Computed properties of Ti2SnSi3O12 (P1)

This crystal was built from TiSiO4 (P2; itself made from SiO2 by substitution) by replacing 33.3% of the Ti by Sn in an ordered pattern.

PBEsol: plane-wave DFT, gave the structure
HSEsol: hybrid DFT, at the PBEsol geometry
SevenNet-0+D3(BJ): machine-learned potential, relaxed for itself

Computing times, on virtual CPUs of a shared Intel Xeon (Granite Rapids) server
Method | k-points | One run
PBEsol | 4×4×3 | 2.9 min on 1 CPU
r2SCAN+rVV10 | 4×4×3 | 90 s on 2 CPUs
HSEsol | 2×2×2 | 3.4 min on 2 CPUs
SevenNet-0+D3(BJ) | n/a | under 1 s on 1 CPU
One run is the wall time to compute the 18-atom cell from scratch, at fixed geometry with those k-points, plus any analysis of its bands, orbitals and charges, which differs between methods.

The crystal is triclinic, P1 (No. 1), with a = 5.234 Å, b = 5.764 Å, c = 9.230 Å, α = 89.2°, β = 89.5°, γ = 89.6°. Its sites are O (0.844, 0.787, 0.600), (0.228, 0.150, 0.625), (0.867, 0.481, 0.820), (0.344, 0.222, 0.958), (0.415, 0.632, 0.723), (0.711, 0.923, 0.862), (0.368, 0.789, 0.061), (0.732, 0.095, 0.123), (0.465, 0.407, 0.272), (0.848, 0.184, 0.396), (0.940, 0.503, 0.191), (0.235, 0.829, 0.370); Si (0.711, 0.704, 0.752), (0.537, 0.008, 0.000), (0.748, 0.298, 0.245); Sn (0.212, 0.367, 0.783); Ti (0.249, 0.635, 0.220), (0.045, 0.987, 0.500).

Property | PBEsol | HSEsol | SevenNet-0+D3(BJ)
Band gap (eV) | 3.67 | 5.44 | n/a
Formation energy (eV/atom) | −2.646 | n/a | −2.652
Volume per atom (Å³) | 15.47 | n/a | 15.39
Bulk modulus (GPa) | n/a | n/a | 19

In PBEsol the gap is nearly direct; the valence edge is mainly O p. The force field rigid-ion Morse has no result, as it relaxes the crystal to another structure.

At 0 K, SevenNet-0+D3(BJ) finds no imaginary vibration in a supercell of 72 atoms.